NbRuC (P3m1)

This crystal was modelled from NbWC (P3m1; itself made from Nb2C by substitution) by replacing W by Ru.

Method
r2SCAN: meta-GGA DFT (our DFT code), gave the structure
PBEsol: plane-wave DFT (our DFT code), relaxed for itself

Computing times, on virtual CPUs of a shared AMD EPYC server
Method | k-points | One run
r2SCAN (our DFT code) | 14×14×8 | 29 s on 1 CPU
PBEsol (our DFT code) | 14×14×8 | 13 s on 1 CPU
MS2 (GPAW) | 14×14×8 | not given
HSE06 (our DFT code) | 11×11×7 | 49 s on 2 CPUs
RPA@r2SCAN (VASP) | n/a | not given
One run is the wall time to compute the 3-atom cell from scratch, at fixed geometry with those k-points, plus any analysis of its bands, orbitals and charges, which differs between methods. The RPA's time for a cell covers about twenty starts of its program, on the primitive cell and several k-meshes, which count as one run.

The formation energy's elemental references include diamond-cubic C. The plasma energy is the unscreened one, from the bands' slopes on the Fermi surface, which was sampled on a fine grid of its own, and not on the k-mesh. It is not the plasmon's energy, which is shifted by transitions between bands. Among metals that have been measured, Drude fits to optical data mostly come within 10% of such values for simple and noble metals. They are up to about 40% lower for transition metals and their compounds, and lower still for strongly correlated ones. The mean over directions is a root mean square. The product ρλ of resistivity and mean free path follows from the Fermi surface alone, which was sampled on a fine grid of its own, and not on the k-mesh. It assumes one mean free path λ for all electrons, and gives neither ρ nor λ by itself. The smaller it is, the less resistivity a thin film's or wire's surfaces add. As a guide to real films it is rough: among metals that have been measured, fits to resistivity against thickness match it for some, and are larger for most, at times tenfold. The mean over directions is a harmonic one, and can be far from the value in any one direction: here the values in the basal plane and along c differ by a factor of up to 1.6.

Properties
Property | Method and value
Formation energy (eV/atom) | r2SCAN gives −0.132, PBEsol gives −0.113
Volume per atom (Å³) | r2SCAN gives 12.87, PBEsol gives 12.62
Drude plasma energy (mean over directions), in eV | r2SCAN gives 5.08, PBEsol gives 5.11
Resistivity times mean free path, ρλ (mean over directions), in 10⁻¹⁶ Ω m² | r2SCAN gives 8.25, PBEsol gives 8.04

It has no band gap in r2SCAN, and the states at the Fermi level are mainly Nb d and Ru d. It has none in HSE06 either.

Stability
At 0 K, r2SCAN finds no imaginary vibration in a supercell of 225 atoms. The RPA's numerical error is about 5 meV per atom in a crystal with a clear gap and 15 in one without, or at times three times that, so it doesn't resolve smaller differences. In RPA@r2SCAN (VASP), at the r2SCAN geometry, this crystal's formation energy from the elements is −0.064 eV/atom.

Structure
The crystal is trigonal (P3m1). Its primitive cell in fractional coordinates:
a, b, c = 3.151, 3.151, 4.492 Å; α, β, γ = 90°, 90°, 120°
C 0 0 0.0231
Nb 0.6667 0.3333 0.7481
Ru 0.3333 0.6667 0.2288